Relaxed structures: B2AsSb

In B2AsSb, every Sb atom was replaced by N or Bi. Each began in the structure of B2AsSb, and the atoms and the lattice relaxed within its symmetry.

B2AsSb (R3m), relaxed in BEEF-vdW (VASP):
{"group": "R3m", "cell": {"a": 3.587, "c": 35.144}, "sites": [["As", "3a", 0, 0, 0.3095], ["As", "3a", 0, 0, 0.5642], ["B", "3a", 0, 0, 0.2499], ["B", "3a", 0, 0, 0.5051], ["B", "3a", 0, 0, 0.7504], ["B", "3a", 0, 0, 0.9951], ["Sb", "3a", 0, 0, 0.0606], ["Sb", "3a", 0, 0, 0.8152]]}

B2AsSb (R3m), relaxed in r2SCAN+SOC (our DFT code):
{"group": "R3m", "cell": {"a": 3.556, "c": 34.837}, "sites": [["As", "3a", 0, 0, 0.4358], ["As", "3a", 0, 0, 0.6905], ["B", "3a", 0, 0, 0.0049], ["B", "3a", 0, 0, 0.2496], ["B", "3a", 0, 0, 0.4949], ["B", "3a", 0, 0, 0.75], ["Sb", "3a", 0, 0, 0.1848], ["Sb", "3a", 0, 0, 0.9394]]}

B2AsSb (R3m), relaxed in revPBE0 (our DFT code):
{"group": "R3m", "cell": {"a": 3.555, "c": 34.84}, "sites": [["As", "3a", 0, 0, 0.4358], ["As", "3a", 0, 0, 0.6904], ["B", "3a", 0, 0, 0.0048], ["B", "3a", 0, 0, 0.2496], ["B", "3a", 0, 0, 0.495], ["B", "3a", 0, 0, 0.7501], ["Sb", "3a", 0, 0, 0.1849], ["Sb", "3a", 0, 0, 0.9394]]}

B2AsSb (R3m), relaxed in LDA (CP2K):
{"group": "R3m", "cell": {"a": 3.517, "c": 34.422}, "sites": [["As", "3a", 0, 0, 0.3095], ["As", "3a", 0, 0, 0.5643], ["B", "3a", 0, 0, 0.2499], ["B", "3a", 0, 0, 0.5051], ["B", "3a", 0, 0, 0.7503], ["B", "3a", 0, 0, 0.9951], ["Sb", "3a", 0, 0, 0.0605], ["Sb", "3a", 0, 0, 0.8152]]}

B2AsN (R3m), unstable to distortion according to a learned potential, relaxed in r2SCAN (our DFT code):
{"group": "R3m", "cell": {"a": 3.031, "c": 29.416}, "sites": [["As", "3a", 0, 0, 0.4434], ["As", "3a", 0, 0, 0.6807], ["B", "3a", 0, 0, 0.2484], ["B", "3a", 0, 0, 0.5131], ["B", "3a", 0, 0, 0.7496], ["B", "3a", 0, 0, 0.9856], ["N", "3a", 0, 0, 0.1967], ["N", "3a", 0, 0, 0.9325]]}

B2AsN (R3m), unstable to distortion according to a learned potential, relaxed in BEEF-vdW (VASP):
{"group": "R3m", "cell": {"a": 3.054, "c": 29.654}, "sites": [["As", "3a", 0, 0, 0.4435], ["As", "3a", 0, 0, 0.6806], ["B", "3a", 0, 0, 0.2484], ["B", "3a", 0, 0, 0.5133], ["B", "3a", 0, 0, 0.7495], ["B", "3a", 0, 0, 0.9853], ["N", "3a", 0, 0, 0.1969], ["N", "3a", 0, 0, 0.9326]]}

B2AsN (R3m), unstable to distortion according to a learned potential, relaxed in r2SCAN+SOC (our DFT code):
{"group": "R3m", "cell": {"a": 3.03, "c": 29.416}, "sites": [["As", "3a", 0, 0, 0.3193], ["As", "3a", 0, 0, 0.5566], ["B", "3a", 0, 0, 0.0144], ["B", "3a", 0, 0, 0.2504], ["B", "3a", 0, 0, 0.4869], ["B", "3a", 0, 0, 0.7516], ["N", "3a", 0, 0, 0.0674], ["N", "3a", 0, 0, 0.8033]]}

B2AsN (R3m), unstable to distortion according to a learned potential, relaxed in HSE06 (our DFT code):
{"group": "R3m", "cell": {"a": 3.014, "c": 29.362}, "sites": [["As", "3a", 0, 0, 0.4435], ["As", "3a", 0, 0, 0.6806], ["B", "3a", 0, 0, 0.2486], ["B", "3a", 0, 0, 0.5134], ["B", "3a", 0, 0, 0.7495], ["B", "3a", 0, 0, 0.9853], ["N", "3a", 0, 0, 0.1967], ["N", "3a", 0, 0, 0.9324]]}

B2AsN (R3m), unstable to distortion according to a learned potential, relaxed in LDA (CP2K):
{"group": "R3m", "cell": {"a": 2.983, "c": 29.234}, "sites": [["As", "3a", 0, 0, 0.3191], ["As", "3a", 0, 0, 0.5564], ["B", "3a", 0, 0, 0.0149], ["B", "3a", 0, 0, 0.2506], ["B", "3a", 0, 0, 0.4866], ["B", "3a", 0, 0, 0.7514], ["N", "3a", 0, 0, 0.0676], ["N", "3a", 0, 0, 0.8034]]}

B2AsBi (R3m), relaxed in r2SCAN (our DFT code):
{"group": "R3m", "cell": {"a": 3.639, "c": 35.75}, "sites": [["As", "3a", 0, 0, 0.308], ["As", "3a", 0, 0, 0.565], ["B", "3a", 0, 0, 0.25], ["B", "3a", 0, 0, 0.5078], ["B", "3a", 0, 0, 0.7507], ["B", "3a", 0, 0, 0.9925], ["Bi", "3a", 0, 0, 0.0595], ["Bi", "3a", 0, 0, 0.8164]]}

B2AsBi (R3m), relaxed in PBEsol (our DFT code):
{"group": "R3m", "cell": {"a": 3.62, "c": 35.582}, "sites": [["As", "3a", 0, 0, 0.3081], ["As", "3a", 0, 0, 0.5651], ["B", "3a", 0, 0, 0.25], ["B", "3a", 0, 0, 0.5079], ["B", "3a", 0, 0, 0.7507], ["B", "3a", 0, 0, 0.9925], ["Bi", "3a", 0, 0, 0.0594], ["Bi", "3a", 0, 0, 0.8163]]}

B2AsBi (R3m), relaxed in BEEF-vdW (VASP):
{"group": "R3m", "cell": {"a": 3.675, "c": 36.104}, "sites": [["As", "3a", 0, 0, 0.308], ["As", "3a", 0, 0, 0.565], ["B", "3a", 0, 0, 0.25], ["B", "3a", 0, 0, 0.5079], ["B", "3a", 0, 0, 0.7507], ["B", "3a", 0, 0, 0.9925], ["Bi", "3a", 0, 0, 0.0595], ["Bi", "3a", 0, 0, 0.8164]]}

B2AsBi (R3m), relaxed in r2SCAN+SOC (our DFT code):
{"group": "R3m", "cell": {"a": 3.636, "c": 35.741}, "sites": [["As", "3a", 0, 0, 0.435], ["As", "3a", 0, 0, 0.6919], ["B", "3a", 0, 0, 0.0075], ["B", "3a", 0, 0, 0.2493], ["B", "3a", 0, 0, 0.4922], ["B", "3a", 0, 0, 0.75], ["Bi", "3a", 0, 0, 0.1837], ["Bi", "3a", 0, 0, 0.9405]]}

B2AsBi (R3m), relaxed in revPBE0 (our DFT code):
{"group": "R3m", "cell": {"a": 3.634, "c": 35.69}, "sites": [["As", "3a", 0, 0, 0.4351], ["As", "3a", 0, 0, 0.6918], ["B", "3a", 0, 0, 0.0072], ["B", "3a", 0, 0, 0.2493], ["B", "3a", 0, 0, 0.4925], ["B", "3a", 0, 0, 0.75], ["Bi", "3a", 0, 0, 0.1838], ["Bi", "3a", 0, 0, 0.9404]]}

B2AsBi (R3m), relaxed in HSE06 (our DFT code):
{"group": "R3m", "cell": {"a": 3.621, "c": 35.563}, "sites": [["As", "3a", 0, 0, 0.3082], ["As", "3a", 0, 0, 0.565], ["B", "3a", 0, 0, 0.25], ["B", "3a", 0, 0, 0.5076], ["B", "3a", 0, 0, 0.7507], ["B", "3a", 0, 0, 0.9927], ["Bi", "3a", 0, 0, 0.0596], ["Bi", "3a", 0, 0, 0.8162]]}

B2AsBi (R3m), relaxed in LDA (CP2K):
{"group": "R3m", "cell": {"a": 3.593, "c": 35.202}, "sites": [["As", "3a", 0, 0, 0.435], ["As", "3a", 0, 0, 0.6917], ["B", "3a", 0, 0, 0.0072], ["B", "3a", 0, 0, 0.2494], ["B", "3a", 0, 0, 0.4926], ["B", "3a", 0, 0, 0.75], ["Bi", "3a", 0, 0, 0.1837], ["Bi", "3a", 0, 0, 0.9404]]}

B2AsBi (R3m), held on the lattice of B2AsSb, relaxed in r2SCAN (our DFT code):
{"group": "R3m", "cell": {"a": 3.556, "c": 34.836}, "sites": [["As", "3a", 0, 0, 0.4347], ["As", "3a", 0, 0, 0.6917], ["B", "3a", 0, 0, 0.0076], ["B", "3a", 0, 0, 0.2492], ["B", "3a", 0, 0, 0.4921], ["B", "3a", 0, 0, 0.7501], ["Bi", "3a", 0, 0, 0.1838], ["Bi", "3a", 0, 0, 0.9408]]}

B2AsBi (R3m), held on the lattice of B2AsSb, relaxed in PBEsol (our DFT code):
{"group": "R3m", "cell": {"a": 3.54, "c": 34.692}, "sites": [["As", "3a", 0, 0, 0.3084], ["As", "3a", 0, 0, 0.5655], ["B", "3a", 0, 0, 0.2499], ["B", "3a", 0, 0, 0.508], ["B", "3a", 0, 0, 0.7508], ["B", "3a", 0, 0, 0.9923], ["Bi", "3a", 0, 0, 0.059], ["Bi", "3a", 0, 0, 0.8161]]}

B2AsBi (R3m), held on the lattice of B2AsSb, relaxed in BEEF-vdW (VASP):
{"group": "R3m", "cell": {"a": 3.587, "c": 35.14}, "sites": [["As", "3a", 0, 0, 0.3083], ["As", "3a", 0, 0, 0.5653], ["B", "3a", 0, 0, 0.2499], ["B", "3a", 0, 0, 0.5079], ["B", "3a", 0, 0, 0.7507], ["B", "3a", 0, 0, 0.9924], ["Bi", "3a", 0, 0, 0.0592], ["Bi", "3a", 0, 0, 0.8162]]}

B2AsBi (R3m), held on the lattice of B2AsSb, relaxed in r2SCAN+SOC (our DFT code):
{"group": "R3m", "cell": {"a": 3.556, "c": 34.834}, "sites": [["As", "3a", 0, 0, 0.4347], ["As", "3a", 0, 0, 0.6917], ["B", "3a", 0, 0, 0.0076], ["B", "3a", 0, 0, 0.2492], ["B", "3a", 0, 0, 0.4921], ["B", "3a", 0, 0, 0.7501], ["Bi", "3a", 0, 0, 0.1838], ["Bi", "3a", 0, 0, 0.9407]]}

B2AsBi (R3m), held on the lattice of B2AsSb, relaxed in HSE06 (our DFT code):
{"group": "R3m", "cell": {"a": 3.543, "c": 34.715}, "sites": [["As", "3a", 0, 0, 0.3084], ["As", "3a", 0, 0, 0.5652], ["B", "3a", 0, 0, 0.2499], ["B", "3a", 0, 0, 0.5077], ["B", "3a", 0, 0, 0.7507], ["B", "3a", 0, 0, 0.9926], ["Bi", "3a", 0, 0, 0.0593], ["Bi", "3a", 0, 0, 0.8161]]}

B2AsBi (R3m), held on the lattice of B2AsSb, relaxed in LDA (CP2K):
{"group": "R3m", "cell": {"a": 3.517, "c": 34.417}, "sites": [["As", "3a", 0, 0, 0.4347], ["As", "3a", 0, 0, 0.6916], ["B", "3a", 0, 0, 0.0073], ["B", "3a", 0, 0, 0.2494], ["B", "3a", 0, 0, 0.4925], ["B", "3a", 0, 0, 0.7501], ["Bi", "3a", 0, 0, 0.1838], ["Bi", "3a", 0, 0, 0.9406]]}
